Ir3Ga2Al (P4/mmm)

The starting structure is a calculated one from the Alexandria database (agm005782025).

How was it computed?
We optimised the atoms and lattice with plane-wave r2SCAN in our DFT code, keeping the symmetry. We then ran the hybrid HSE06 (our DFT code) on the result. For comparison we relaxed it with PBEsol (our DFT code) and the machine-learned potential PET-MAD-S 1.6.

Computing times, on virtual CPUs of a shared AMD EPYC server
Method | k-points | One run
r2SCAN (our DFT code) | 12×12×4 | 37 s on 1 CPU
r2SCAN (VASP) | 12×12×4 | not given
PBEsol (our DFT code) | 12×12×4 | 25 s on 1 CPU
r2SCAN+SOC (our DFT code) | 12×12×4 | 93 s on 1 CPU
MS1 (VASP) | 12×12×4 | not given
HSE06 (our DFT code) | 11×11×4 | 63 s on 6 CPUs
HSEsol (our DFT code) | 11×11×4 | 46 s on 6 CPUs
PET-MAD-S 1.6 | n/a | under 1 s on 1 CPU
One run is the wall time to compute the 6-atom cell from scratch, at fixed geometry with those k-points, plus any analysis of its bands, orbitals and charges, which differs between methods.

HSE06 tends to make a metal's bands too wide and its moments too large, so a GGA is often nearer to measurement. The density of states is a broadened average over interpolated bands, and can be 20% or more from the value at the Fermi level itself.

Where are the atoms?
Tetragonal, P4/mmm (No. 123), with a = 3.014 Å, c = 9.056 Å
Al 1d (1/2, 1/2, 1/2)
Ga 2h (1/2, 1/2, 0.168)
Ir 1a (0, 0, 0), 2g (0, 0, 0.336)

What does the calculation predict?
Property | Method and value
Formation energy (eV/atom) | r2SCAN gives −0.625, PBEsol gives −0.570, PET-MAD-S 1.6 gives −0.644
Volume per atom (Å³) | r2SCAN gives 13.71, PBEsol gives 13.64, PET-MAD-S 1.6 gives 13.71
Bulk modulus (GPa) | PBEsol gives 245, PET-MAD-S 1.6 gives 205
Density of states at E_F (states/eV per atom) | r2SCAN gives 0.35, HSE06 gives 0.20, PBEsol gives 0.37
Shear modulus (GPa) | PBEsol gives 73, PET-MAD-S 1.6 gives 85
Debye temperature from elasticity (K) | PBEsol gives 308, PET-MAD-S 1.6 gives 332
Highest phonon at Γ (cm⁻¹) | PBEsol gives 378, PET-MAD-S 1.6 gives 377

It has no band gap in r2SCAN, and the states at the Fermi level are mainly Ir d. It has none in HSE06 or HSEsol either.

What is known of its stability?
At 0 K, PBEsol finds no imaginary vibration at the zone centre.